Relaxed structures: CdCN2

Shear strain was applied to CdCN2 between [0001] and [11-20]. The strain is the decrease of the right angle between them, in hundredths of a radian. Only the atoms relaxed in the strained cells.

CdCN2 (R-3m), relaxed in N12 (VASP):
{"group": "R-3m", "cell": {"a": 3.546, "c": 14.465}, "sites": [["C", "3b", 0, 0, 0.5], ["Cd", "3a", 0, 0, 0], ["N", "6c", 0, 0, 0.416]]}

CdCN2 (R-3m), +1.5% shear strain between [0001] and [11-20], relaxed in HSE06 (VASP):
{"group": "P-1", "cell": {"a": 3.578, "b": 3.578, "c": 5.24, "alpha": 89.6, "beta": 70.46, "gamma": 60.0}, "sites": [["C", "1g", 0, 0.5, 0.5], ["Cd", "1a", 0, 0, 0], ["N", "2i", 0.1728, 0.4115, 0.247]]}

CdCN2 (R-3m), +1.5% shear strain between [0001] and [11-20], relaxed in PBEsol (Quantum ESPRESSO):
{"group": "P-1", "cell": {"a": 3.534, "b": 3.534, "c": 5.23, "alpha": 89.6, "beta": 70.67, "gamma": 60.0}, "sites": [["C", "1g", 0, 0.5, 0.5], ["Cd", "1a", 0, 0, 0], ["N", "2i", 0.1745, 0.4105, 0.2449]]}

CdCN2 (R-3m), +1.5% shear strain between [0001] and [11-20], relaxed in r2SCAN (VASP):
{"group": "P-1", "cell": {"a": 3.556, "b": 3.556, "c": 5.253, "alpha": 89.6, "beta": 70.63, "gamma": 60.0}, "sites": [["C", "1g", 0, 0.5, 0.5], ["Cd", "1a", 0, 0, 0], ["N", "2i", 0.1734, 0.4109, 0.247]]}

CdCN2 (R-3m), +1.5% shear strain between [0001] and [11-20], relaxed in N12 (VASP):
{"group": "P-1", "cell": {"a": 3.546, "b": 3.546, "c": 5.214, "alpha": 89.6, "beta": 70.54, "gamma": 60.0}, "sites": [["C", "1g", 0, 0.5, 0.5], ["Cd", "1a", 0, 0, 0], ["N", "2i", 0.1724, 0.4118, 0.2479]]}

CdCN2 (R-3m), +3% shear strain between [0001] and [11-20], relaxed in HSE06 (VASP):
{"group": "P-1", "cell": {"a": 3.578, "b": 3.578, "c": 5.216, "alpha": 89.2, "beta": 70.79, "gamma": 60.01}, "sites": [["C", "1g", 0, 0.5, 0.5], ["Cd", "1a", 0, 0, 0], ["N", "2i", 0.1766, 0.4075, 0.2472]]}

CdCN2 (R-3m), +3% shear strain between [0001] and [11-20], relaxed in PBEsol (Quantum ESPRESSO):
{"group": "P-1", "cell": {"a": 3.534, "b": 3.534, "c": 5.206, "alpha": 89.2, "beta": 71.0, "gamma": 60.01}, "sites": [["C", "1g", 0, 0.5, 0.5], ["Cd", "1a", 0, 0, 0], ["N", "2i", 0.1786, 0.4061, 0.2452]]}

CdCN2 (R-3m), +3% shear strain between [0001] and [11-20], relaxed in r2SCAN (VASP):
{"group": "P-1", "cell": {"a": 3.556, "b": 3.556, "c": 5.228, "alpha": 89.2, "beta": 70.96, "gamma": 60.01}, "sites": [["C", "1g", 0, 0.5, 0.5], ["Cd", "1a", 0, 0, 0], ["N", "2i", 0.1778, 0.4062, 0.2472]]}

CdCN2 (R-3m), +3% shear strain between [0001] and [11-20], relaxed in N12 (VASP):
{"group": "P-1", "cell": {"a": 3.547, "b": 3.547, "c": 5.19, "alpha": 89.2, "beta": 70.87, "gamma": 60.01}, "sites": [["C", "1g", 0, 0.5, 0.5], ["Cd", "1a", 0, 0, 0], ["N", "2i", 0.1757, 0.4084, 0.2481]]}

CdCN2 (R-3m), +4.5% shear strain between [0001] and [11-20], relaxed in HSE06 (VASP):
{"group": "P-1", "cell": {"a": 3.578, "b": 3.578, "c": 5.192, "alpha": 88.8, "beta": 71.12, "gamma": 60.01}, "sites": [["C", "1g", 0, 0.5, 0.5], ["Cd", "1a", 0, 0, 0], ["N", "2i", 0.1803, 0.4036, 0.2475]]}

CdCN2 (R-3m), +4.5% shear strain between [0001] and [11-20], relaxed in PBEsol (Quantum ESPRESSO):
{"group": "P-1", "cell": {"a": 3.535, "b": 3.535, "c": 5.182, "alpha": 88.8, "beta": 71.33, "gamma": 60.01}, "sites": [["C", "1g", 0, 0.5, 0.5], ["Cd", "1a", 0, 0, 0], ["N", "2i", 0.1826, 0.4019, 0.2455]]}

CdCN2 (R-3m), +4.5% shear strain between [0001] and [11-20], relaxed in r2SCAN (VASP):
{"group": "P-1", "cell": {"a": 3.557, "b": 3.557, "c": 5.204, "alpha": 88.8, "beta": 71.29, "gamma": 60.01}, "sites": [["C", "1g", 0, 0.5, 0.5], ["Cd", "1a", 0, 0, 0], ["N", "2i", 0.1821, 0.4017, 0.2476]]}

CdCN2 (R-3m), +4.5% shear strain between [0001] and [11-20], relaxed in N12 (VASP):
{"group": "P-1", "cell": {"a": 3.547, "b": 3.547, "c": 5.166, "alpha": 88.8, "beta": 71.2, "gamma": 60.01}, "sites": [["C", "1g", 0, 0.5, 0.5], ["Cd", "1a", 0, 0, 0], ["N", "2i", 0.1789, 0.4051, 0.2484]]}
